Trigonal Sn3Br2I4 from first principles

The starting structure is a calculated one from the Open Quantum Materials Database.

Structure relaxed by r2SCAN+rVV10 in our DFT code. Relaxed separately: rVV10 (our DFT code).

Computing times, on virtual CPUs of a shared AMD EPYC server
Method | k-points | One run
r2SCAN+rVV10 (our DFT code) | 6×6×1 | 25 s on 1 CPU
r2SCAN+rVV10 (VASP) | 6×6×1 | not given
rVV10 (our DFT code) | 6×6×1 | 22 s on 1 CPU
r2SCAN (our DFT code) | 6×6×1 | 14 s on 1 CPU
HSE06 (our DFT code) | 4×4×1 | 56 s on 1 CPU
DD-r2SCANH (VASP) | 4×4×1 | not given
HSE06 (VASP) | 4×4×1 | not given
One run is the wall time to compute the 9-atom cell from scratch, at fixed geometry with those k-points, plus any analysis of its bands, orbitals and charges, which differs between methods. One run of DD-r2SCANH (VASP) leaves out the run for its permittivity.

The formation energy's elemental references include the Br2 molecule and the I2 molecule.

The crystal is trigonal (P-3m1). Its primitive cell in fractional coordinates:
a, b, c = 4.428, 4.428, 20.378 Å; α, β, γ = 90°, 90°, 120°
Br 0 0 0.2468
Br 0 0 0.7532
Sn 0 0 0
Sn 0.3333 0.6667 0.3239
Sn 0.6667 0.3333 0.6761
I 0.3333 0.6667 0.0925
I 0.6667 0.3333 0.9075
I 0.3333 0.6667 0.5829
I 0.6667 0.3333 0.4171

Property | Method and value
Formation energy (eV/atom) | r2SCAN+rVV10 gives −0.858, rVV10 gives −0.940
Bulk modulus (GPa) | rVV10 gives 18
Shear modulus (GPa) | rVV10 gives 7

At 0 K, rVV10 finds no imaginary vibration at the zone centre.